NaAgTe (Cmme)

This crystal was modelled from NaAgS (Cmme) by replacing S by Te.

Quantum ESPRESSO relaxed the cell in PBEsol, with PseudoDojo 0.4.1 norm-conserving PBEsol pseudopotentials, cutoffs of 80 Ry for the orbitals and 320 Ry for the density, and Gaussian smearing of 0.02 eV. That geometry also served for the hybrid HSE06 (VASP). A copy was also relaxed with the machine-learned potential MACE-MPA-0.

Computing times, on virtual CPUs of a shared Intel Xeon server
Method | k-points | One run
PBEsol (Quantum ESPRESSO) | 5×5×4 | 3.9 min on 2 CPUs
TASK (VASP) | 5×5×4 | not given
DD-RSH-CAM (VASP) | 3×3×3 | not given
HSE06 (VASP) | 3×3×3 | not given
MACE-MPA-0 | n/a | under 1 s on 1 CPU
One run is the wall time to compute the 6-atom cell from scratch, at fixed geometry with those k-points, plus any analysis of its bands, orbitals and charges, which differs between methods. One run of DD-RSH-CAM (VASP) leaves out the run for its permittivity.

The cell's proportions changed by 49% as it relaxed. Spin-orbit coupling is left out of the properties listed below, though the crystal holds Te.

data_NaAgTe
_symmetry_space_group_name_H-M 'Cmme'
_symmetry_Int_Tables_number 67
_cell_length_a 7.806
_cell_length_b 9.483
_cell_length_c 4.924
_cell_angle_alpha 90
_cell_angle_beta 90
_cell_angle_gamma 90
loop_
_atom_site_label
_atom_site_fract_x
_atom_site_fract_y
_atom_site_fract_z
Na1 0.25 0 0
Te1 0 0.75 0.1427
Ag1 0.25 0.25 0.5

Property | PBEsol | HSE06 | MACE-MPA-0
Band gap (eV) | 1.74 | 2.53 | n/a
Formation energy (eV/atom) | −0.374 | n/a | −0.485
Volume per atom (Å³) | 30.38 | n/a | 33.97
Bulk modulus (GPa) | 18 | n/a | 15
Harmonic-mean electron mass (m_e) | 0.392 | n/a | n/a

In PBEsol the gap is indirect; the valence edge is mainly Te p. Local-orbital PBEsol+D3(BJ) in the program SIESTA disagrees on the band gap, giving 0.84 eV. TASK in the program VASP disagrees on the band gap, giving 3.27 eV. r2SCAN in the program GPAW has no result, as it relaxes the crystal to another structure.

At 0 K, PBEsol in the program VASP finds no imaginary vibration at the zone centre.